Computed properties of PdCo3Si4 (Pm)

PdCo3Si4 was derived from PdNi3Si4 (Pm; itself made from NiSi by substitution) by replacing Ni by Co.

How was it computed?
PBE: plane-wave DFT (VASP), gave the structure
PET-OMat-S: machine-learned potential, relaxed for itself

Computing times, on virtual CPUs of a shared server
Method | k-points | One run
PBE (VASP) | 7×11×6 | 4 min on 1 CPU
PET-OMat-S | n/a | under 1 s on 1 CPU
One run is the wall time to compute the 8-atom cell from scratch, at fixed geometry with those k-points, plus any analysis of its bands, orbitals and charges, which differs between methods.

The density of states is a broadened average over interpolated bands, and can be 20% or more from the value at the Fermi level itself. The properties listed below are for a state with no moment on Co.

Where are the atoms?
The crystal is monoclinic (Pm). Its primitive cell in POSCAR format:
PdCo3Si4
1.0
0 -0.0417 5.2929
3.1467 0 0
0 6.0208 -0.017
Si Co Pd
4 3 1
Direct
0.8205 0.5 0.5813
0.1655 0 0.4409
0.3081 0.5 0.9209
0.7007 0 0.052
0.5034 0 0.7043
0.0077 0 0.7992
0.9975 0.5 0.1951
0.4966 0.5 0.3061

What does the calculation predict?
Formation energy (eV/atom): PBE gives −0.522, PET-OMat-S gives −0.505
Volume per atom (Å³): PBE gives 12.53, PET-OMat-S gives 12.57
Bulk modulus (GPa): PET-OMat-S gives 175
Density of states at E_F (states/eV per atom): PBE gives 0.35

It has no band gap in PBE, and the states at the Fermi level are mainly Co d.

What is known of its stability?
At 0 K, PET-OMat-S finds no imaginary vibration in a supercell of 32 atoms.